Relaxed structures: Zr2S2SeTe

In Zr2S2SeTe, every Zr atom was replaced by Sn, Hf or Re. Each began in the structure of Zr2S2SeTe, and the atoms and the lattice relaxed within its symmetry.

Sn2S2SeTe (P3m1), relaxed in r2SCAN+rVV10 (our DFT code):
{"group": "P3m1", "cell": {"a": 3.804, "c": 12.503}, "sites": [["S", "1a", 0, 0, 0.3615], ["S", "1c", "2/3", "1/3", 0.1304], ["Se", "1a", 0, 0, 0.89], ["Sn", "1b", "1/3", "2/3", 0.0167], ["Sn", "1b", "1/3", "2/3", 0.4755], ["Te", "1c", "2/3", "1/3", 0.6259]]}

Hf2S2SeTe (P3m1), relaxed in r2SCAN+rVV10 (our DFT code):
{"group": "P3m1", "cell": {"a": 3.738, "c": 12.441}, "sites": [["Hf", "1b", "1/3", "2/3", 0.0162], ["Hf", "1b", "1/3", "2/3", 0.4741], ["S", "1a", 0, 0, 0.3684], ["S", "1c", "2/3", "1/3", 0.126], ["Se", "1a", 0, 0, 0.8885], ["Te", "1c", "2/3", "1/3", 0.6268]]}

Hf2S2SeTe (P3m1), relaxed in rVV10 (our DFT code):
{"group": "P3m1", "cell": {"a": 3.777, "c": 12.408}, "sites": [["Hf", "1b", "1/3", "2/3", 0.0173], ["Hf", "1b", "1/3", "2/3", 0.4728], ["S", "1a", 0, 0, 0.3661], ["S", "1c", "2/3", "1/3", 0.1283], ["Se", "1a", 0, 0, 0.8864], ["Te", "1c", "2/3", "1/3", 0.629]]}

Re2S2SeTe (P3m1), unstable to distortion according to a learned potential, relaxed in r2SCAN+rVV10 (our DFT code):
{"group": "P3m1", "cell": {"a": 3.184, "c": 13.299}, "sites": [["Re", "1b", "1/3", "2/3", 0.0235], ["Re", "1b", "1/3", "2/3", 0.4675], ["S", "1a", 0, 0, 0.3589], ["S", "1c", "2/3", "1/3", 0.1358], ["Se", "1a", 0, 0, 0.8862], ["Te", "1c", "2/3", "1/3", 0.6281]]}

Re2S2SeTe (P3m1), unstable to distortion according to a learned potential, relaxed in rVV10 (our DFT code):
{"group": "P3m1", "cell": {"a": 3.243, "c": 13.322}, "sites": [["Re", "1b", "1/3", "2/3", 0.0254], ["Re", "1b", "1/3", "2/3", 0.4654], ["S", "1a", 0, 0, 0.3558], ["S", "1c", "2/3", "1/3", 0.1387], ["Se", "1a", 0, 0, 0.8857], ["Te", "1c", "2/3", "1/3", 0.629]]}

Re2S2SeTe (P3m1), unstable to distortion according to a learned potential, relaxed in rev-vdW-DF2 (CP2K):
{"group": "P3m1", "cell": {"a": 3.214, "c": 13.241}, "sites": [["Re", "1b", "1/3", "2/3", 0.0256], ["Re", "1b", "1/3", "2/3", 0.4647], ["S", "1a", 0, 0, 0.3553], ["S", "1c", "2/3", "1/3", 0.1388], ["Se", "1a", 0, 0, 0.8865], ["Te", "1c", "2/3", "1/3", 0.629]]}

Sn2S2SeTe (P3m1), held on the lattice of Zr2S2SeTe, relaxed in r2SCAN+rVV10 (our DFT code):
{"group": "P3m1", "cell": {"a": 3.775, "c": 12.407}, "sites": [["S", "1a", 0, 0, 0.36], ["S", "1c", "2/3", "1/3", 0.1319], ["Se", "1a", 0, 0, 0.8883], ["Sn", "1b", "1/3", "2/3", 0.0167], ["Sn", "1b", "1/3", "2/3", 0.4754], ["Te", "1c", "2/3", "1/3", 0.6278]]}

Sn2S2SeTe (P3m1), held on the lattice of Zr2S2SeTe, relaxed in rVV10 (our DFT code):
{"group": "P3m1", "cell": {"a": 3.806, "c": 12.378}, "sites": [["S", "1a", 0, 0, 0.3522], ["S", "1c", "2/3", "1/3", 0.1378], ["Se", "1a", 0, 0, 0.8842], ["Sn", "1b", "1/3", "2/3", 0.0183], ["Sn", "1b", "1/3", "2/3", 0.4707], ["Te", "1c", "2/3", "1/3", 0.6368]]}
